Monoclinic Zr3Ti5Cd4Au4 from first principles

Zr3Ti5Cd4Au4 was derived from TiAu (P4/nmm) by making a 4 + 4 superlattice of Au and Cd (100) planes, then replacing 37.5% of the Ti by Zr in an ordered pattern.

How was it computed?
We optimised the atoms and lattice with plane-wave r2SCAN in VASP, keeping the symmetry. For comparison we relaxed it with PBEsol (GPAW) and the machine-learned potential PET-OMat-S.

Computing times, on virtual CPUs of a shared Intel Xeon server
Method | k-points | One run
r2SCAN (VASP) | 10×5×2 | not given
r2SCAN (GPAW) | 10×5×2 | 32 min on 8 CPUs
PBEsol (GPAW) | 10×5×2 | 5.1 min on 8 CPUs
PET-OMat-S | n/a | under 1 s on 1 CPU
One run is the wall time to compute the 16-atom cell from scratch, at fixed geometry with those k-points, plus any analysis of its bands, orbitals and charges, which differs between methods.

The density of states is a broadened average over interpolated bands, and can be 20% or more from the value at the Fermi level itself.

Where are the atoms?
The crystal is monoclinic (Pm). Its primitive cell in fractional coordinates:
a, b, c = 3.328, 6.391, 14.253 Å; α, β, γ = 89.87°, 90°, 90°
Zr 0 0.8805 0.1126
Zr 0 0.887 0.3788
Zr 0.5 0.1462 0.7535
Ti 0 0.8628 0.6386
Ti 0 0.8527 0.8716
Ti 0.5 0.1328 0.9805
Ti 0.5 0.1257 0.2455
Ti 0.5 0.1164 0.5195
Cd 0 0.3704 0.1131
Cd 0 0.3645 0.3832
Cd 0.5 0.6158 0.2483
Cd 0.5 0.6265 0.5104
Au 0 0.3678 0.6237
Au 0 0.3779 0.8775
Au 0.5 0.6377 0.993
Au 0.5 0.6353 0.7503

What does the calculation predict?
Property | Method and value
Formation energy (eV/atom) | r2SCAN gives −0.261, PBEsol gives −0.266, PET-OMat-S gives −0.244
Volume per atom (Å³) | r2SCAN gives 18.95, PBEsol gives 18.36, PET-OMat-S gives 19.26
Bulk modulus (GPa) | PET-OMat-S gives 101
Density of states within 0.4 eV of E_F (states/eV per atom) | r2SCAN gives 0.67, PBEsol gives 0.73

It has no band gap in r2SCAN.

What is known of its stability?
At 0 K, PET-OMat-S finds no imaginary vibration in a supercell of 32 atoms. Its r2SCAN energy of mixing from Ti2CdAu and Zr2CdAu in the P21/m structure is +17 meV/atom.